Relaxed structures: Pd3Sb2

In Pd3Sb2, every Pd atom was replaced by Ni, Ag or Au. Each began in the structure of Pd3Sb2, and the atoms and the lattice relaxed within its symmetry.

Pd3Sb2 (Ibam), relaxed in PBEsol:
{"group": "Ibam", "cell": {"a": 6.51, "b": 10.86, "c": 5.265}, "sites": [["Pd", "4a", 0, 0, 0.25], ["Pd", "8j", 0.1362, 0.3974, 0.5], ["Sb", "8j", 0.2422, 0.1548, 0.5]]}

Pd3Sb2 (Ibam), relaxed in HSE06:
{"group": "Ibam", "cell": {"a": 6.586, "b": 10.855, "c": 5.287}, "sites": [["Pd", "4a", 0, 0, 0.25], ["Pd", "8j", 0.1349, 0.3956, 0.5], ["Sb", "8j", 0.2431, 0.1529, 0.5]]}

Ni3Sb2 (Ibam), relaxed in PBEsol:
{"group": "Ibam", "cell": {"a": 6.042, "b": 10.366, "c": 4.913}, "sites": [["Ni", "4a", 0, 0, 0.25], ["Ni", "8j", 0.1441, 0.4049, 0.5], ["Sb", "8j", 0.2423, 0.1546, 0.5]]}

Ni3Sb2 (Ibam), relaxed in HSE06:
{"group": "Ibam", "cell": {"a": 6.13, "b": 10.307, "c": 4.905}, "sites": [["Ni", "4a", 0, 0, 0.25], ["Ni", "8j", 0.1405, 0.4011, 0.5], ["Sb", "8j", 0.2432, 0.1524, 0.5]]}

Ag3Sb2 (Ibam), unstable to distortion according to a learned potential, relaxed in PBEsol:
{"group": "Ibam", "cell": {"a": 6.653, "b": 11.333, "c": 5.651}, "sites": [["Ag", "4a", 0, 0, 0.25], ["Ag", "8j", 0.1548, 0.4053, 0.5], ["Sb", "8j", 0.248, 0.3387, 0]]}

Ag3Sb2 (Ibam), unstable to distortion according to a learned potential, relaxed in HSE06:
{"group": "Ibam", "cell": {"a": 6.88, "b": 11.366, "c": 5.674}, "sites": [["Ag", "4a", 0, 0, 0.25], ["Ag", "8j", 0.149, 0.4063, 0.5], ["Sb", "8j", 0.2489, 0.3375, 0]]}

Au3Sb2 (Ibam), relaxed in r2SCAN:
{"group": "Ibam", "cell": {"a": 6.695, "b": 11.422, "c": 5.895}, "sites": [["Au", "4a", 0, 0, 0.25], ["Au", "8j", 0.1934, 0.3781, 0.5], ["Sb", "8j", 0.2123, 0.3597, 0]]}

Au3Sb2 (Ibam), relaxed in HSE06:
{"group": "Ibam", "cell": {"a": 6.695, "b": 11.388, "c": 5.882}, "sites": [["Au", "4a", 0, 0, 0.25], ["Au", "8j", 0.19, 0.3801, 0.5], ["Sb", "8j", 0.215, 0.3585, 0]]}

Ni3Sb2 (Ibam), held on the lattice of Pd3Sb2, relaxed in r2SCAN:
{"group": "Ibam", "cell": {"a": 6.602, "b": 10.913, "c": 5.314}, "sites": [["Ni", "4a", 0, 0, 0.25], ["Ni", "8j", 0.1406, 0.4037, 0.5], ["Sb", "8j", 0.2492, 0.3622, 0]]}

Ni3Sb2 (Ibam), held on the lattice of Pd3Sb2, relaxed in PBEsol:
{"group": "Ibam", "cell": {"a": 6.511, "b": 10.859, "c": 5.265}, "sites": [["Ni", "4a", 0, 0, 0.25], ["Ni", "8j", 0.1421, 0.4065, 0.5], ["Sb", "8j", 0.2491, 0.1422, 0.5]]}

Ni3Sb2 (Ibam), held on the lattice of Pd3Sb2, relaxed in HSE06:
{"group": "Ibam", "cell": {"a": 6.585, "b": 10.857, "c": 5.287}, "sites": [["Ni", "4a", 0, 0, 0.25], ["Ni", "8j", 0.1406, 0.3993, 0.5], ["Sb", "8j", 0.2488, 0.3638, 0]]}
